Monoclinic Cd2Sn2P3Sb from first principles

The starting structure is a calculated one from the Open Quantum Materials Database.

How was it computed?
Our DFT code relaxed the cell in r2SCAN, with our DFT code's soft PAW datasets, plane waves to 500 eV, Gaussian smearing of 0.02 eV. That geometry also served for the hybrid HSE06 (VASP). A copy was also relaxed with PBEsol (our DFT code).

Computing times, on virtual CPUs of a shared AMD EPYC server
Method | k-points | One run
r2SCAN (our DFT code) | 5×5×5 | 1.8 min on 1 CPU
r2SCAN (VASP) | 5×5×5 | not given
PBEsol (our DFT code) | 5×5×5 | 1.8 min on 1 CPU
mBJ (VASP) | 5×5×5 | not given
MGGAC (VASP) | 5×5×5 | not given
HSE06 (VASP) | 3×3×3 | not given
HISS (our DFT code) | 3×3×3 | 3 min on 1 CPU
One run is the wall time to compute the 8-atom cell from scratch, at fixed geometry with those k-points, plus any analysis of its bands, orbitals and charges, which differs between methods. Semilocal runs correct the energies, forces and stresses of HISS (our DFT code) for a coarse k-mesh, and a single run's time leaves them out.

Spin-orbit coupling is left out of the properties listed below, though the crystal holds Sb. The formation energy's elemental references include orthorhombic P.

What does the calculation predict?
Property | Method and value
Band gap (eV) | r2SCAN gives 0.43, HSE06 gives 0.77, PBEsol gives 0.07
Formation energy (eV/atom) | r2SCAN gives −0.129, PBEsol gives −0.046
Volume per atom (Å³) | r2SCAN gives 27.62, PBEsol gives 27.08
Bulk modulus (GPa) | PBEsol gives 57
Harmonic-mean electron mass (m_e) | r2SCAN gives 0.045
Harmonic-mean hole mass (m_e) | r2SCAN gives 0.11

In r2SCAN the gap is direct; the valence edge is mainly P p and Sb p; the conduction edge is mainly P s, Cd s and Sn s. The hybrid HISS in our DFT code disagrees on the band gap, giving 1.20 eV. MGGAC in the program VASP disagrees on the band gap, giving 1.13 eV.

What is known of its stability?
At 0 K, r2SCAN finds no imaginary vibration at the zone centre.

Where are the atoms?
Monoclinic, C2 (No. 5), with a = 13.326 Å, b = 6.060 Å, c = 6.122 Å, β = 116.6°
P 2b (0, 0.767, 1/2), 4c (0.2505, 0.275, 0.739)
Cd 4c (0.1355, 0.001, 0.863)
Sn 4c (0.3712, 0.034, 0.609)
Sb 2a (0, 0.262, 0)